Relaxed structures: ZnCr2O2Se2

In ZnCr2O2Se2, one Se atom in 8 (site 2 of 3) was replaced by P or Bi. All runs used one cell of 28 atoms, in which the atoms and the lattice relaxed.

P substituting for Se (site 2 of 3) in ZnCr2O2Se2 (Cm), 1 in 8, spin-polarized, relaxed in PBEsol:
28
Lattice="0 -6.4308 0 -5.9477 3.2154 -0.1905 1.6204 -3.2154 -11.148" pbc="T T T"
Zn -3.941 -6.431 -10.862
P -0.303 -3.215 -10.677
O -3.127 -4.644 -10.557
O -3.127 -1.787 -10.557
O -0.861 -6.431 -10.2
Cr -1.51 -4.768 -9.38
Cr -4.024 -3.215 -9.402
Cr -1.51 -1.663 -9.38
O -2.347 -3.215 -8.561
Se 0.532 -8.002 -7.92
Se 0.532 -4.86 -7.92
Se -2.299 -6.431 -7.583
Zn -4.443 0 -6.586
Cr -0.282 -6.431 -6.256
Se -3.921 -3.215 -5.334
Zn -1.499 -3.215 -5
O -0.838 -5.04 -4.823
O -0.838 -1.39 -4.823
O -4.646 0 -4.718
Cr -5.163 -1.649 -3.801
Cr -5.163 1.649 -3.801
Cr -1.689 0 -3.638
O -0.007 -6.431 -2.783
Se -3.136 -4.887 -2.376
Se -3.136 -1.544 -2.376
Se -0.063 -3.215 -1.925
Zn -2.213 -3.215 -0.897
Cr -3.994 0 -0.681

Bi substituting for Se (site 2 of 3) in ZnCr2O2Se2 (Cm), 1 in 8, spin-polarized, relaxed in PBEsol:
28
Lattice="0 -6.5155 0 -6.0811 3.2578 -0.2909 1.4623 -3.2578 -11.0771" pbc="T T T"
Bi -0.047 -3.258 -11.031
Zn -3.554 -6.516 -10.597
O -3.221 -4.556 -10.452
O -3.221 -1.959 -10.452
O -1.437 -6.516 -10.266
Cr -1.63 -4.76 -9.279
Cr -4.102 -3.258 -9.27
Cr -1.63 -1.756 -9.279
O -2.41 -3.258 -8.395
Se 0.43 -8.092 -7.889
Se 0.43 -4.939 -7.889
Se -2.479 -6.516 -7.563
Zn -4.696 0 -6.681
Cr -0.441 -6.516 -6.237
Se -4.195 -3.258 -5.409
Zn -1.708 -3.258 -4.999
O -1.027 -5.1 -4.827
O -1.027 -1.415 -4.827
O -5.031 0 -4.832
Cr -5.466 -1.667 -3.918
Cr -5.466 1.667 -3.918
Cr -1.862 0 -3.665
O -0.16 -6.516 -2.838
Se -3.391 -4.929 -2.524
Se -3.391 -1.586 -2.524
Se -0.158 -3.258 -1.838
Zn -2.38 -3.258 -1.028
Cr -4.126 0 -0.792
